Relaxed structures: Pb2CdSnS4

One point defect at a time was put into Pb2CdSnS4: S vacancy (site 2 of 4); Sn-on-Pb antisite (site 1 of 2). The perfect cell has 32 atoms. Its lattice was held, and the atoms relaxed.

A neutral S vacancy (site 2 of 4) in Pb2CdSnS4 (Pmm2), 32-atom cell, relaxed in r2SCAN:
{"group": "Fmm2", "cell": {"a": 11.731, "b": 16.27, "c": 16.443}, "sites": [["Cd", "8c", 0, 0.1243, 0.4377], ["Cd", "8c", 0, 0.137, 0.944], ["Pb", "8b", 0.25, 0.25, 0.3117], ["Pb", "8c", 0, 0.1087, 0.6934], ["Pb", "8c", 0, 0.1295, 0.1886], ["Pb", "8d", 0.2419, 0, 0.8088], ["S", "4a", 0, 0, 0.0258], ["S", "4a", 0, 0, 0.3252], ["S", "4a", 0, 0, 0.553], ["S", "8c", 0, 0.2496, 0.5542], ["S", "8c", 0, 0.2498, 0.8241], ["S", "16e", 0.2426, 0.1261, 0.4428], ["S", "16e", 0.2488, 0.1241, 0.1883], ["Sn", "8b", 0.25, 0.25, 0.0579], ["Sn", "8d", 0.2486, 0, 0.0521]]}

A neutral S vacancy (site 2 of 4) in Pb2CdSnS4 (Pmm2), 32-atom cell, relaxed in PBEsol:
{"group": "Fmm2", "cell": {"a": 11.595, "b": 16.102, "c": 16.216}, "sites": [["Cd", "8c", 0, 0.1242, 0.4381], ["Cd", "8c", 0, 0.1359, 0.9459], ["Pb", "8b", 0.25, 0.25, 0.3124], ["Pb", "8c", 0, 0.1115, 0.6948], ["Pb", "8c", 0, 0.1265, 0.1875], ["Pb", "8d", 0.2393, 0, 0.8109], ["S", "4a", 0, 0, 0.0371], ["S", "4a", 0, 0, 0.3252], ["S", "4a", 0, 0, 0.5521], ["S", "8c", 0, 0.2462, 0.5554], ["S", "8c", 0, 0.2497, 0.3245], ["S", "16e", 0.2491, 0.1258, 0.4395], ["S", "16e", 0.2496, 0.1238, 0.1835], ["Sn", "8b", 0.25, 0.25, 0.059], ["Sn", "8d", 0.2494, 0, 0.0552]]}

A neutral Sn-on-Pb antisite (site 1 of 2) in Pb2CdSnS4 (Pmm2), 32-atom cell, relaxed in r2SCAN:
{"group": "Fmm2", "cell": {"a": 11.731, "b": 16.27, "c": 16.443}, "sites": [["Cd", "16e", 0.2499, 0.1252, 0.1881], ["Pb", "4a", 0, 0, 0.5659], ["Pb", "8c", 0, 0.2495, 0.5654], ["Pb", "16e", 0.2492, 0.1246, 0.9366], ["S", "8b", 0.25, 0.25, 0.0765], ["S", "8b", 0.25, 0.25, 0.3031], ["S", "8c", 0, 0.117, 0.1839], ["S", "8c", 0, 0.1216, 0.6921], ["S", "8c", 0, 0.1267, 0.4335], ["S", "8c", 0, 0.1347, 0.9303], ["S", "8d", 0.2475, 0, 0.0762], ["S", "8d", 0.2499, 0, 0.3025], ["Sn", "4a", 0, 0, 0.0699], ["Sn", "4a", 0, 0, 0.3073], ["Sn", "4a", 0, 0, 0.8073], ["Sn", "8c", 0, 0.2494, 0.8121]]}

A neutral Sn-on-Pb antisite (site 1 of 2) in Pb2CdSnS4 (Pmm2), 32-atom cell, relaxed in PBEsol:
{"group": "Fmm2", "cell": {"a": 11.595, "b": 16.102, "c": 16.216}, "sites": [["Cd", "16e", 0.2497, 0.125, 0.188], ["Pb", "4a", 0, 0, 0.5646], ["Pb", "8c", 0, 0.2498, 0.0645], ["Pb", "16e", 0.2495, 0.1248, 0.9369], ["S", "8b", 0.25, 0.25, 0.076], ["S", "8b", 0.25, 0.25, 0.3021], ["S", "8c", 0, 0.122, 0.1881], ["S", "8c", 0, 0.1245, 0.6908], ["S", "8c", 0, 0.1249, 0.9345], ["S", "8c", 0, 0.1257, 0.4335], ["S", "8d", 0.2469, 0, 0.0754], ["S", "8d", 0.2499, 0, 0.802], ["Sn", "4a", 0, 0, 0.0665], ["Sn", "4a", 0, 0, 0.3085], ["Sn", "4a", 0, 0, 0.8089], ["Sn", "8c", 0, 0.2497, 0.8091]]}
